Relaxed structures: LiBiO3

In LiBiO3, every Li atom was replaced by Na or Ag. Each began in the structure of LiBiO3, and the atoms and the lattice relaxed within its symmetry.

AgBiO3 (R-3), unstable to distortion according to a learned potential, relaxed in PBEsol (VASP):
{"group": "R-3", "cell": {"a": 5.703, "c": 15.348}, "sites": [["Ag", "6c", 0, 0, 0.1321], ["Bi", "6c", 0, 0, 0.3449], ["O", "18f", 0.0193, 0.6359, 0.922]]}
